Relaxed structures: Y2Ni3TiGe4

In Y2Ni3TiGe4, one Ni atom in 12 (8-fold site) was replaced by Mn or Pd. All runs used one cell of 40 atoms, in which the atoms and the lattice relaxed.

Y2Ni3TiGe4 (P-4m2), relaxed in r2SCAN:
{"group": "P-4m2", "cell": {"a": 4.016, "c": 10.304}, "sites": [["Ge", "1c", 0.5, 0.5, 0.5], ["Ge", "1d", 0, 0, 0.5], ["Ge", "2g", 0, 0.5, 0.8503], ["Ni", "1b", 0.5, 0.5, 0], ["Ni", "2g", 0, 0.5, 0.6208], ["Ti", "1a", 0, 0, 0], ["Y", "2g", 0, 0.5, 0.2646]]}

Y2Ni3TiGe4 (P-4m2), relaxed in PBEsol:
{"group": "P-4m2", "cell": {"a": 3.988, "c": 10.245}, "sites": [["Ge", "1c", 0.5, 0.5, 0.5], ["Ge", "1d", 0, 0, 0.5], ["Ge", "2g", 0, 0.5, 0.8503], ["Ni", "1b", 0.5, 0.5, 0], ["Ni", "2g", 0, 0.5, 0.6219], ["Ti", "1a", 0, 0, 0], ["Y", "2g", 0, 0.5, 0.2638]]}

Mn substituting for Ni (8-fold site) in Y2Ni3TiGe4 (P-4m2), 1 in 12, relaxed in r2SCAN:
{"group": "I-4m2", "cell": {"a": 7.988, "c": 20.815}, "sites": [["Ge", "2c", 0, 0.5, 0.25], ["Ge", "2d", 0, 0.5, 0.75], ["Ge", "4e", 0, 0, 0.2514], ["Ge", "8h", 0.2487, 0.2513, 0.75], ["Ge", "8i", 0, 0.2481, 0.0787], ["Ge", "8i", 0, 0.2492, 0.5723], ["Mn", "2a", 0, 0, 0], ["Ni", "2b", 0, 0, 0.5], ["Ni", "4f", 0, 0.5, 0.0012], ["Ni", "8i", 0, 0.2489, 0.1908], ["Ni", "8i", 0, 0.2511, 0.6877], ["Ti", "8g", 0.239, 0.239, 0], ["Y", "8i", 0, 0.2487, 0.3681], ["Y", "8i", 0, 0.2505, 0.8673]]}

Mn substituting for Ni (8-fold site) in Y2Ni3TiGe4 (P-4m2), 1 in 12, relaxed in PBEsol:
{"group": "I-4m2", "cell": {"a": 7.928, "c": 20.708}, "sites": [["Ge", "2c", 0, 0.5, 0.25], ["Ge", "2d", 0, 0.5, 0.75], ["Ge", "4e", 0, 0, 0.2516], ["Ge", "8h", 0.2486, 0.2514, 0.75], ["Ge", "8i", 0, 0.2479, 0.0786], ["Ge", "8i", 0, 0.2496, 0.5722], ["Mn", "2a", 0, 0, 0], ["Ni", "2b", 0, 0, 0.5], ["Ni", "4f", 0, 0.5, 0.0017], ["Ni", "8i", 0, 0.2489, 0.1903], ["Ni", "8i", 0, 0.2512, 0.6869], ["Ti", "8g", 0.2391, 0.2391, 0], ["Y", "8i", 0, 0.2488, 0.3685], ["Y", "8i", 0, 0.2502, 0.8675]]}

Pd substituting for Ni (8-fold site) in Y2Ni3TiGe4 (P-4m2), 1 in 12, relaxed in r2SCAN:
{"group": "I-4m2", "cell": {"a": 8.061, "c": 20.607}, "sites": [["Ge", "2c", 0, 0.5, 0.25], ["Ge", "2d", 0, 0.5, 0.75], ["Ge", "4e", 0, 0, 0.2494], ["Ge", "8h", 0.2497, 0.2503, 0.75], ["Ge", "8i", 0, 0.2508, 0.5756], ["Ge", "8i", 0, 0.2595, 0.0757], ["Ni", "2b", 0, 0, 0.5], ["Ni", "4f", 0, 0.5, 0.5007], ["Ni", "8i", 0, 0.25, 0.6902], ["Ni", "8i", 0, 0.2508, 0.1901], ["Pd", "2a", 0, 0, 0], ["Ti", "8g", 0.2471, 0.2471, 0.5], ["Y", "8i", 0, 0.2476, 0.3665], ["Y", "8i", 0, 0.2491, 0.8675]]}

Pd substituting for Ni (8-fold site) in Y2Ni3TiGe4 (P-4m2), 1 in 12, relaxed in PBEsol:
{"group": "I-4m2", "cell": {"a": 8.005, "c": 20.487}, "sites": [["Ge", "2c", 0, 0.5, 0.25], ["Ge", "2d", 0, 0.5, 0.75], ["Ge", "4e", 0, 0, 0.2493], ["Ge", "8h", 0.2498, 0.2502, 0.75], ["Ge", "8i", 0, 0.2508, 0.5756], ["Ge", "8i", 0, 0.2596, 0.0756], ["Ni", "2b", 0, 0, 0.5], ["Ni", "4f", 0, 0.5, 0.5009], ["Ni", "8i", 0, 0.25, 0.6897], ["Ni", "8i", 0, 0.2507, 0.1895], ["Pd", "2a", 0, 0, 0], ["Ti", "8g", 0.247, 0.247, 0.5], ["Y", "8i", 0, 0.2475, 0.367], ["Y", "8i", 0, 0.249, 0.868]]}
